Relaxed structures: Sr3Zr2O7

In Sr3Zr2O7, every Sr atom was replaced by Ba or Pb. Each began in the structure of Sr3Zr2O7, and the atoms and the lattice relaxed within its symmetry.

Sr3Zr2O7 (I4/mmm), unstable to distortion according to a learned potential, relaxed in r2SCAN+rVV10 (our DFT code) (doubtful: the result may have an error that comes from the set-up or the analysis):
{"group": "I4/mmm", "cell": {"a": 4.127, "c": 20.902}, "sites": [["O", "2a", 0, 0, 0], ["O", "4e", 0, 0, 0.1995], ["O", "8g", 0, 0.5, 0.0981], ["Sr", "2b", 0, 0, 0.5], ["Sr", "4e", 0, 0, 0.3138], ["Zr", "4e", 0, 0, 0.1001]]}

Ba3Zr2O7 (I4/mmm), relaxed in r2SCAN+rVV10 (our DFT code) (doubtful: the result may have an error that comes from the set-up or the analysis):
{"group": "I4/mmm", "cell": {"a": 4.19, "c": 21.779}, "sites": [["Ba", "2b", 0, 0, 0.5], ["Ba", "4e", 0, 0, 0.3139], ["O", "2a", 0, 0, 0], ["O", "4e", 0, 0, 0.1934], ["O", "8g", 0, 0.5, 0.0961], ["Zr", "4e", 0, 0, 0.0973]]}

Pb3Zr2O7 (I4/mmm), unstable to distortion according to a learned potential, relaxed in r2SCAN+rVV10 (our DFT code) (doubtful: the result may have an error that comes from the set-up or the analysis):
{"group": "I4/mmm", "cell": {"a": 4.142, "c": 20.987}, "sites": [["O", "2a", 0, 0, 0], ["O", "4e", 0, 0, 0.2], ["O", "8g", 0, 0.5, 0.0969], ["Pb", "2b", 0, 0, 0.5], ["Pb", "4e", 0, 0, 0.3104], ["Zr", "4e", 0, 0, 0.0989]]}

Ba3Zr2O7 (I4/mmm), held on the lattice of Sr3Zr2O7, relaxed in r2SCAN (our DFT code) (doubtful: the result may have an error that comes from the set-up or the analysis):
{"group": "I4/mmm", "cell": {"a": 4.138, "c": 20.957}, "sites": [["Ba", "2b", 0, 0, 0.5], ["Ba", "4e", 0, 0, 0.314], ["O", "2a", 0, 0, 0], ["O", "4e", 0, 0, 0.196], ["O", "8g", 0, 0.5, 0.0963], ["Zr", "4e", 0, 0, 0.0982]]}

Ba3Zr2O7 (I4/mmm), held on the lattice of Sr3Zr2O7, relaxed in PBEsol (our DFT code) (doubtful: the result may have an error that comes from the set-up or the analysis):
{"group": "I4/mmm", "cell": {"a": 4.122, "c": 20.81}, "sites": [["Ba", "2b", 0, 0, 0.5], ["Ba", "4e", 0, 0, 0.3144], ["O", "2a", 0, 0, 0], ["O", "4e", 0, 0, 0.1967], ["O", "8g", 0, 0.5, 0.0963], ["Zr", "4e", 0, 0, 0.0985]]}

Ba3Zr2O7 (I4/mmm), held on the lattice of Sr3Zr2O7, relaxed in PBE (VASP) (doubtful: the result may have an error that comes from the set-up or the analysis):
{"group": "I4/mmm", "cell": {"a": 4.168, "c": 21.096}, "sites": [["Ba", "2b", 0, 0, 0.5], ["Ba", "4e", 0, 0, 0.314], ["O", "2a", 0, 0, 0], ["O", "4e", 0, 0, 0.1962], ["O", "8g", 0, 0.5, 0.0965], ["Zr", "4e", 0, 0, 0.0983]]}

Ba3Zr2O7 (I4/mmm), held on the lattice of Sr3Zr2O7, relaxed in r2SCAN+rVV10 (our DFT code) (doubtful: the result may have an error that comes from the set-up or the analysis):
{"group": "I4/mmm", "cell": {"a": 4.127, "c": 20.902}, "sites": [["Ba", "2b", 0, 0, 0.5], ["Ba", "4e", 0, 0, 0.314], ["O", "2a", 0, 0, 0], ["O", "4e", 0, 0, 0.1962], ["O", "8g", 0, 0.5, 0.0962], ["Zr", "4e", 0, 0, 0.0982]]}
